Relaxed structures: Ti4NbGa3

In Ti4NbGa3, every Ti atom was replaced by Sc, Zr, Hf or Ta. Each began in the structure of Ti4NbGa3, and the atoms and the lattice relaxed within its symmetry.

Ti4NbGa3 (I4/mmm), relaxed in PBEsol (VASP):
{"group": "I4/mmm", "cell": {"a": 4.357, "c": 13.111}, "sites": [["Ga", "2b", 0, 0, 0.5], ["Ga", "4e", 0, 0, 0.2438], ["Nb", "2a", 0, 0, 0], ["Ti", "8g", 0, 0.5, 0.1245]]}

Ti4NbGa3 (I4/mmm), relaxed in LDA (GPAW):
{"group": "I4/mmm", "cell": {"a": 4.306, "c": 13.039}, "sites": [["Ga", "2b", 0, 0, 0.5], ["Ga", "4e", 0, 0, 0.2442], ["Nb", "2a", 0, 0, 0], ["Ti", "8g", 0, 0.5, 0.1244]]}

Ti4NbGa3 (I4/mmm), relaxed in SG4 (VASP):
{"group": "I4/mmm", "cell": {"a": 4.367, "c": 13.096}, "sites": [["Ga", "2b", 0, 0, 0.5], ["Ga", "4e", 0, 0, 0.2437], ["Nb", "2a", 0, 0, 0], ["Ti", "8g", 0, 0.5, 0.1246]]}

Ti4NbGa3 (I4/mmm), relaxed in LAK (VASP):
{"group": "I4/mmm", "cell": {"a": 4.474, "c": 13.328}, "sites": [["Ga", "2b", 0, 0, 0.5], ["Ga", "4e", 0, 0, 0.2439], ["Nb", "2a", 0, 0, 0], ["Ti", "8g", 0, 0.5, 0.1257]]}

Sc4NbGa3 (I4/mmm), relaxed in PBEsol (VASP):
{"group": "I4/mmm", "cell": {"a": 4.682, "c": 13.506}, "sites": [["Ga", "2b", 0, 0, 0.5], ["Ga", "4e", 0, 0, 0.2425], ["Nb", "2a", 0, 0, 0], ["Sc", "8g", 0, 0.5, 0.1254]]}

Sc4NbGa3 (I4/mmm), relaxed in SG4 (VASP):
{"group": "I4/mmm", "cell": {"a": 4.679, "c": 13.591}, "sites": [["Ga", "2b", 0, 0, 0.5], ["Ga", "4e", 0, 0, 0.2425], ["Nb", "2a", 0, 0, 0], ["Sc", "8g", 0, 0.5, 0.1259]]}

Zr4NbGa3 (I4/mmm), relaxed in PBEsol (VASP):
{"group": "I4/mmm", "cell": {"a": 4.644, "c": 13.776}, "sites": [["Ga", "2b", 0, 0, 0.5], ["Ga", "4e", 0, 0, 0.2433], ["Nb", "2a", 0, 0, 0], ["Zr", "8g", 0, 0.5, 0.1245]]}

Zr4NbGa3 (I4/mmm), relaxed in SG4 (VASP):
{"group": "I4/mmm", "cell": {"a": 4.658, "c": 13.729}, "sites": [["Ga", "2b", 0, 0, 0.5], ["Ga", "4e", 0, 0, 0.243], ["Nb", "2a", 0, 0, 0], ["Zr", "8g", 0, 0.5, 0.1246]]}

Hf4NbGa3 (I4/mmm), relaxed in PBEsol (VASP):
{"group": "I4/mmm", "cell": {"a": 4.61, "c": 13.577}, "sites": [["Ga", "2b", 0, 0, 0.5], ["Ga", "4e", 0, 0, 0.243], ["Hf", "8g", 0, 0.5, 0.1248], ["Nb", "2a", 0, 0, 0]]}

Hf4NbGa3 (I4/mmm), relaxed in SG4 (VASP):
{"group": "I4/mmm", "cell": {"a": 4.628, "c": 13.537}, "sites": [["Ga", "2b", 0, 0, 0.5], ["Ga", "4e", 0, 0, 0.2427], ["Hf", "8g", 0, 0.5, 0.1249], ["Nb", "2a", 0, 0, 0]]}

Ta4NbGa3 (I4/mmm), unstable to distortion according to a learned potential, relaxed in PBEsol (VASP):
{"group": "I4/mmm", "cell": {"a": 3.937, "c": 16.994}, "sites": [["Ga", "2b", 0, 0, 0.5], ["Ga", "4e", 0, 0, 0.2491], ["Nb", "2a", 0, 0, 0], ["Ta", "8g", 0, 0.5, 0.1289]]}

Ta4NbGa3 (I4/mmm), unstable to distortion according to a learned potential, relaxed in LDA (GPAW):
{"group": "I4/mmm", "cell": {"a": 3.903, "c": 16.907}, "sites": [["Ga", "2b", 0, 0, 0.5], ["Ga", "4e", 0, 0, 0.2492], ["Nb", "2a", 0, 0, 0], ["Ta", "8g", 0, 0.5, 0.1289]]}

Ta4NbGa3 (I4/mmm), unstable to distortion according to a learned potential, relaxed in SG4 (VASP):
{"group": "I4/mmm", "cell": {"a": 3.943, "c": 16.991}, "sites": [["Ga", "2b", 0, 0, 0.5], ["Ga", "4e", 0, 0, 0.2491], ["Nb", "2a", 0, 0, 0], ["Ta", "8g", 0, 0.5, 0.129]]}

Ta4NbGa3 (I4/mmm), unstable to distortion according to a learned potential, relaxed in LAK (VASP):
{"group": "I4/mmm", "cell": {"a": 4.011, "c": 17.412}, "sites": [["Ga", "2b", 0, 0, 0.5], ["Ga", "4e", 0, 0, 0.2491], ["Nb", "2a", 0, 0, 0], ["Ta", "8g", 0, 0.5, 0.1298]]}

Hf4NbGa3 (I4/mmm), held on the lattice of Ti4NbGa3, relaxed in r2SCAN (VASP):
{"group": "I4/mmm", "cell": {"a": 4.409, "c": 13.138}, "sites": [["Ga", "2b", 0, 0, 0.5], ["Ga", "4e", 0, 0, 0.2445], ["Hf", "8g", 0, 0.5, 0.1255], ["Nb", "2a", 0, 0, 0]]}

Hf4NbGa3 (I4/mmm), held on the lattice of Ti4NbGa3, relaxed in PBEsol (VASP):
{"group": "I4/mmm", "cell": {"a": 4.357, "c": 13.111}, "sites": [["Ga", "2b", 0, 0, 0.5], ["Ga", "4e", 0, 0, 0.2453], ["Hf", "8g", 0, 0.5, 0.1253], ["Nb", "2a", 0, 0, 0]]}

Hf4NbGa3 (I4/mmm), held on the lattice of Ti4NbGa3, relaxed in SG4 (VASP):
{"group": "I4/mmm", "cell": {"a": 4.368, "c": 13.095}, "sites": [["Ga", "2b", 0, 0, 0.5], ["Ga", "4e", 0, 0, 0.2451], ["Hf", "8g", 0, 0.5, 0.1254], ["Nb", "2a", 0, 0, 0]]}
